Relaxed structures: CoAuSn6

Films of CoAuSn6 were cut with (10-10) or (11-20) faces. Each has the bulk's composition, and bare surfaces. The in-plane lattice was held at the bulk's, and all atoms relaxed.

The (10-10) surface of CoAuSn6 (R-3), 9.1 Å film, relaxed in PBEsol:
40
Lattice="16.2896 0 0 0 6.3181 0 0 0 20.9768" pbc="T T F"
Sn 12.597 1.184 6.015
Sn 14.132 5.063 6.819
Sn 1.018 5.771 6.878
Sn 10.864 5.019 7.006
Sn 4.301 4.553 7.051
Sn 7.319 1.809 7.472
Co 12.555 3.16 7.569
Sn 7.84 4.656 7.965
Sn 10.373 1.767 8.101
Sn 3.902 1.548 8.165
Co 5.853 6.224 8.154
Au 1.136 1.564 8.549
Sn 14.81 2.538 8.543
Au 12.954 0.537 8.91
Sn 2.005 4.165 9.249
Sn 15.475 5.483 9.573
Sn 12.099 4.377 9.79
Sn 4.997 4.66 9.987
Sn 6.884 0.782 10.332
Co 0 3.159 10.488
Au 8.145 3.159 10.488
Sn 9.405 5.536 10.645
Sn 11.292 1.658 10.99
Sn 4.191 1.942 11.187
Sn 0.815 0.835 11.404
Sn 14.285 2.153 11.728
Au 3.336 5.781 12.067
Sn 1.479 3.78 12.434
Au 15.153 4.754 12.428
Co 10.436 0.094 12.823
Sn 12.387 4.771 12.812
Sn 5.916 4.551 12.876
Sn 8.449 1.662 13.011
Co 3.735 3.158 13.408
Sn 8.971 4.509 13.505
Sn 11.989 1.765 13.926
Sn 5.426 1.299 13.971
Sn 15.272 0.547 14.099
Sn 2.158 1.255 14.158
Sn 3.692 5.134 14.962

The (11-20) surface of CoAuSn6 (R-3), 12.6 Å film, relaxed in PBEsol:
32
Lattice="9.0944 -0.0003 0 -0.3154 6.5338 0 0 0 25.1371" pbc="T T F"
Sn 6.176 2.959 6.946
Sn 3.004 1.162 7.048
Sn 0.073 6.078 7.466
Au 8.645 3.373 7.737
Co 4.023 3.303 7.868
Sn 4.613 5.688 8.265
Sn 7.331 0.881 8.951
Sn 1.884 3.38 9.062
Sn 1.858 6.324 9.803
Sn 4.956 2.663 10.058
Sn 7.822 4.167 10.379
Co 8.646 6.502 10.655
Au 4.538 0.021 11.029
Sn 0.829 2.18 11.618
Sn 6.985 0.212 12.152
Sn 3.444 4.157 12.304
Sn 0.63 5.643 12.833
Sn 6.499 3.054 12.985
Sn 3.56 1.086 13.519
Au -0.148 3.246 14.108
Co 4.522 3.298 14.482
Sn 5.346 5.633 14.758
Sn 8.528 0.603 15.08
Sn 2.216 3.477 15.334
Sn 2.19 6.421 16.075
Sn 6.152 2.386 16.186
Sn 8.556 4.112 16.872
Co 0.051 6.498 17.269
Au 4.523 6.427 17.4
Sn 4.001 3.722 17.671
Sn 1.385 2.104 18.089
Sn 7.308 0.308 18.191

The (11-20) surface of CoAuSn6 (R-3), 12.6 Å film, relaxed in r2SCAN:
32
Lattice="9.1629 0.0092 0 -0.311 6.5786 0 0 0 25.1371" pbc="T T F"
Sn 3.174 1.116 6.89
Sn 6.429 2.88 7.139
Sn 0.154 6.492 7.342
Au 8.837 3.845 7.525
Co 4.172 3.196 7.82
Sn 4.531 5.601 8.195
Sn 1.964 3.361 8.825
Sn 7.243 0.621 8.975
Sn 1.845 6.271 9.786
Sn 5.001 2.601 10.069
Sn 7.91 4.207 10.325
Co 8.707 6.579 10.666
Au 4.192 6.559 11.089
Sn 0.826 2.289 11.391
Sn 7.017 0.195 12.187
Sn 3.482 4.055 12.27
Sn 0.633 5.818 12.867
Sn 6.572 3.108 12.95
Sn 3.6 1.005 13.746
Au -0.077 3.314 14.048
Co 4.571 3.302 14.471
Sn 5.368 5.675 14.812
Sn 8.588 0.702 15.069
Sn 2.27 3.601 15.351
Sn 6.346 2.682 16.162
Sn 2.151 6.512 16.312
Sn 8.747 4.281 16.942
Co 0.254 0.098 17.317
Au 4.441 6.037 17.612
Sn 3.961 3.38 17.795
Sn 7.16 0.423 17.998
Sn 1.252 2.178 18.247
